Relaxed structures: NpS2

In NpS2, every Np atom was replaced by Pb or Th. Each began in the structure of NpS2, and the atoms and the lattice relaxed within its symmetry.

NpS2 (P4/nmm), spin-polarized, relaxed in AM05 (VASP):
{"group": "P4/nmm", "origin": 2, "cell": {"a": 3.846, "c": 7.412}, "sites": [["Np", "2c", 0.25, 0.25, 0.7308], ["S", "2a", 0.25, 0.75, 0], ["S", "2c", 0.25, 0.25, 0.3585]]}

NpS2 (P4/nmm), spin-polarized, relaxed in HSE06 (our DFT code):
{"group": "P4/nmm", "origin": 2, "cell": {"a": 3.934, "c": 8.036}, "sites": [["Np", "2c", 0.25, 0.25, 0.7285], ["S", "2a", 0.25, 0.75, 0], ["S", "2c", 0.25, 0.25, 0.3629]]}

PbS2 (P4/nmm), unstable to distortion according to a learned potential, relaxed in PBEsol (our DFT code):
{"group": "P4/nmm", "origin": 2, "cell": {"a": 3.732, "c": 9.291}, "sites": [["Pb", "2c", 0.25, 0.25, 0.7152], ["S", "2a", 0.25, 0.75, 0], ["S", "2c", 0.25, 0.25, 0.3872]]}

PbS2 (P4/nmm), unstable to distortion according to a learned potential, relaxed in AM05 (VASP):
{"group": "P4/nmm", "origin": 2, "cell": {"a": 3.729, "c": 9.321}, "sites": [["Pb", "2c", 0.25, 0.25, 0.7161], ["S", "2a", 0.25, 0.75, 0], ["S", "2c", 0.25, 0.25, 0.3872]]}

PbS2 (P4/nmm), unstable to distortion according to a learned potential, relaxed in r2SCAN (our DFT code):
{"group": "P4/nmm", "origin": 2, "cell": {"a": 3.787, "c": 9.471}, "sites": [["Pb", "2c", 0.25, 0.25, 0.7095], ["S", "2a", 0.25, 0.75, 0], ["S", "2c", 0.25, 0.25, 0.3856]]}

PbS2 (P4/nmm), unstable to distortion according to a learned potential, relaxed in HSE06 (our DFT code):
{"group": "P4/nmm", "origin": 2, "cell": {"a": 3.746, "c": 9.564}, "sites": [["Pb", "2c", 0.25, 0.25, 0.7086], ["S", "2a", 0.25, 0.75, 0], ["S", "2c", 0.25, 0.25, 0.3882]]}

ThS2 (P4/nmm), unstable to distortion according to a learned potential, relaxed in PBEsol (our DFT code):
{"group": "P4/nmm", "origin": 2, "cell": {"a": 4.275, "c": 7.235}, "sites": [["S", "2a", 0.25, 0.75, 0], ["S", "2c", 0.25, 0.25, 0.3662], ["Th", "2c", 0.25, 0.25, 0.7555]]}

ThS2 (P4/nmm), unstable to distortion according to a learned potential, relaxed in AM05 (VASP):
{"group": "P4/nmm", "origin": 2, "cell": {"a": 4.282, "c": 7.23}, "sites": [["S", "2a", 0.25, 0.75, 0], ["S", "2c", 0.25, 0.25, 0.3665], ["Th", "2c", 0.25, 0.25, 0.7559]]}

ThS2 (P4/nmm), unstable to distortion according to a learned potential, relaxed in r2SCAN (our DFT code):
{"group": "P4/nmm", "origin": 2, "cell": {"a": 4.362, "c": 7.275}, "sites": [["S", "2a", 0.25, 0.75, 0], ["S", "2c", 0.25, 0.25, 0.3688], ["Th", "2c", 0.25, 0.25, 0.7573]]}

ThS2 (P4/nmm), unstable to distortion according to a learned potential, relaxed in HSE06 (our DFT code):
{"group": "P4/nmm", "origin": 2, "cell": {"a": 4.343, "c": 7.24}, "sites": [["S", "2a", 0.25, 0.75, 0], ["S", "2c", 0.25, 0.25, 0.3681], ["Th", "2c", 0.25, 0.25, 0.7574]]}

PbS2 (P4/nmm), held on the lattice of NpS2, relaxed in PBEsol (our DFT code):
{"group": "P4/nmm", "origin": 2, "cell": {"a": 3.856, "c": 7.457}, "sites": [["Pb", "2c", 0.25, 0.25, 0.699], ["S", "2a", 0.25, 0.75, 0], ["S", "2c", 0.25, 0.25, 0.344]]}

PbS2 (P4/nmm), held on the lattice of NpS2, relaxed in AM05 (VASP):
{"group": "P4/nmm", "origin": 2, "cell": {"a": 3.846, "c": 7.412}, "sites": [["Pb", "2c", 0.25, 0.25, 0.7003], ["S", "2a", 0.25, 0.75, 0], ["S", "2c", 0.25, 0.25, 0.3431]]}

PbS2 (P4/nmm), held on the lattice of NpS2, relaxed in r2SCAN (our DFT code):
{"group": "P4/nmm", "origin": 2, "cell": {"a": 3.968, "c": 7.914}, "sites": [["Pb", "2c", 0.25, 0.25, 0.7017], ["S", "2a", 0.25, 0.75, 0], ["S", "2c", 0.25, 0.25, 0.361]]}

PbS2 (P4/nmm), held on the lattice of NpS2, relaxed in HSE06 (our DFT code):
{"group": "P4/nmm", "origin": 2, "cell": {"a": 3.934, "c": 8.037}, "sites": [["Pb", "2c", 0.25, 0.25, 0.6979], ["S", "2a", 0.25, 0.75, 0], ["S", "2c", 0.25, 0.25, 0.3585]]}
